Relaxed structures: Mn2Al

Biaxial strain was applied to Mn2Al in the (110) plane. Positive strain is tensile. The atoms and the rest of the lattice relaxed, so that the only stress is the imposed one.

Mn2Al (I4/mmm), relaxed in PBEsol (our DFT code):
{"group": "I4/mmm", "cell": {"a": 2.757, "c": 8.848}, "sites": [["Al", "2a", 0, 0, 0], ["Mn", "4e", 0, 0, 0.3231]]}

Mn2Al (I4/mmm), relaxed in optPBE-vdW (VASP):
{"group": "I4/mmm", "cell": {"a": 2.795, "c": 8.928}, "sites": [["Al", "2a", 0, 0, 0], ["Mn", "4e", 0, 0, 0.3233]]}

Mn2Al (I4/mmm), relaxed in HSE06 (our DFT code):
{"group": "I4/mmm", "cell": {"a": 2.782, "c": 8.656}, "sites": [["Al", "2a", 0, 0, 0], ["Mn", "4e", 0, 0, 0.3197]]}

Mn2Al (I4/mmm), -1% biaxial strain in the (110) plane, relaxed in r2SCAN (our DFT code):
{"group": "Fmmm", "cell": {"a": 3.884, "b": 3.948, "c": 8.713}, "sites": [["Al", "4a", 0, 0, 0], ["Mn", "8i", 0, 0, 0.3228]]}

Mn2Al (I4/mmm), -1% biaxial strain in the (110) plane, relaxed in PBEsol (our DFT code):
{"group": "Fmmm", "cell": {"a": 3.86, "b": 3.924, "c": 8.759}, "sites": [["Al", "4a", 0, 0, 0], ["Mn", "8i", 0, 0, 0.3234]]}

Mn2Al (I4/mmm), -1% biaxial strain in the (110) plane, relaxed in optPBE-vdW (VASP):
{"group": "Fmmm", "cell": {"a": 3.913, "b": 3.977, "c": 8.839}, "sites": [["Al", "4a", 0, 0, 0], ["Mn", "8i", 0, 0, 0.3235]]}

Mn2Al (I4/mmm), -1% biaxial strain in the (110) plane, relaxed in HSE06 (our DFT code):
{"group": "Fmmm", "cell": {"a": 3.895, "b": 3.972, "c": 8.57}, "sites": [["Al", "4a", 0, 0, 0], ["Mn", "8i", 0, 0, 0.3199]]}

Mn2Al (I4/mmm), -0.5% biaxial strain in the (110) plane, relaxed in r2SCAN (our DFT code):
{"group": "Fmmm", "cell": {"a": 3.904, "b": 3.936, "c": 8.757}, "sites": [["Al", "4a", 0, 0, 0], ["Mn", "8i", 0, 0, 0.3227]]}

Mn2Al (I4/mmm), -0.5% biaxial strain in the (110) plane, relaxed in PBEsol (our DFT code):
{"group": "Fmmm", "cell": {"a": 3.88, "b": 3.912, "c": 8.803}, "sites": [["Al", "4a", 0, 0, 0], ["Mn", "8i", 0, 0, 0.3233]]}

Mn2Al (I4/mmm), -0.5% biaxial strain in the (110) plane, relaxed in optPBE-vdW (VASP):
{"group": "Fmmm", "cell": {"a": 3.932, "b": 3.965, "c": 8.884}, "sites": [["Al", "4a", 0, 0, 0], ["Mn", "8i", 0, 0, 0.3234]]}

Mn2Al (I4/mmm), -0.5% biaxial strain in the (110) plane, relaxed in HSE06 (our DFT code):
{"group": "Fmmm", "cell": {"a": 3.915, "b": 3.955, "c": 8.613}, "sites": [["Al", "4a", 0, 0, 0], ["Mn", "8i", 0, 0, 0.3197]]}

Mn2Al (I4/mmm), +0.5% biaxial strain in the (110) plane, relaxed in r2SCAN (our DFT code):
{"group": "Fmmm", "cell": {"a": 3.912, "b": 3.943, "c": 8.845}, "sites": [["Al", "4a", 0, 0, 0], ["Mn", "8i", 0, 0, 0.3224]]}

Mn2Al (I4/mmm), +0.5% biaxial strain in the (110) plane, relaxed in PBEsol (our DFT code):
{"group": "Fmmm", "cell": {"a": 3.887, "b": 3.919, "c": 8.892}, "sites": [["Al", "4a", 0, 0, 0], ["Mn", "8i", 0, 0, 0.323]]}

Mn2Al (I4/mmm), +0.5% biaxial strain in the (110) plane, relaxed in optPBE-vdW (VASP):
{"group": "Fmmm", "cell": {"a": 3.939, "b": 3.972, "c": 8.973}, "sites": [["Al", "4a", 0, 0, 0], ["Mn", "8i", 0, 0, 0.3231]]}

Mn2Al (I4/mmm), +0.5% biaxial strain in the (110) plane, relaxed in HSE06 (our DFT code):
{"group": "Fmmm", "cell": {"a": 3.918, "b": 3.954, "c": 8.7}, "sites": [["Al", "4a", 0, 0, 0], ["Mn", "8i", 0, 0, 0.3195]]}

Mn2Al (I4/mmm), +1% biaxial strain in the (110) plane, relaxed in r2SCAN (our DFT code):
{"group": "Fmmm", "cell": {"a": 3.9, "b": 3.963, "c": 8.889}, "sites": [["Al", "4a", 0, 0, 0], ["Mn", "8i", 0, 0, 0.3222]]}

Mn2Al (I4/mmm), +1% biaxial strain in the (110) plane, relaxed in PBEsol (our DFT code):
{"group": "Fmmm", "cell": {"a": 3.874, "b": 3.938, "c": 8.936}, "sites": [["Al", "4a", 0, 0, 0], ["Mn", "8i", 0, 0, 0.3228]]}

Mn2Al (I4/mmm), +1% biaxial strain in the (110) plane, relaxed in optPBE-vdW (VASP):
{"group": "Fmmm", "cell": {"a": 3.926, "b": 3.992, "c": 9.018}, "sites": [["Al", "4a", 0, 0, 0], ["Mn", "8i", 0, 0, 0.323]]}

Mn2Al (I4/mmm), +1% biaxial strain in the (110) plane, relaxed in HSE06 (our DFT code):
{"group": "Fmmm", "cell": {"a": 3.905, "b": 3.974, "c": 8.743}, "sites": [["Al", "4a", 0, 0, 0], ["Mn", "8i", 0, 0, 0.3193]]}

Mn2Al (I4/mmm), +1% biaxial strain in the (110) plane, other dimensions held, relaxed in r2SCAN (our DFT code):
{"group": "Fmmm", "cell": {"a": 3.924, "b": 3.963, "c": 8.889}, "sites": [["Al", "4a", 0, 0, 0], ["Mn", "8i", 0, 0, 0.3221]]}

Mn2Al (I4/mmm), +1% biaxial strain in the (110) plane, other dimensions held, relaxed in PBEsol (our DFT code):
{"group": "Fmmm", "cell": {"a": 3.899, "b": 3.938, "c": 8.936}, "sites": [["Al", "4a", 0, 0, 0], ["Mn", "8i", 0, 0, 0.3227]]}

Mn2Al (I4/mmm), +1% biaxial strain in the (110) plane, other dimensions held, relaxed in optPBE-vdW (VASP):
{"group": "Fmmm", "cell": {"a": 3.952, "b": 3.992, "c": 9.018}, "sites": [["Al", "4a", 0, 0, 0], ["Mn", "8i", 0, 0, 0.3228]]}

Mn2Al (I4/mmm), +1% biaxial strain in the (110) plane, other dimensions held, relaxed in HSE06 (our DFT code):
{"group": "Fmmm", "cell": {"a": 3.934, "b": 3.974, "c": 8.743}, "sites": [["Al", "4a", 0, 0, 0], ["Mn", "8i", 0, 0, 0.3189]]}
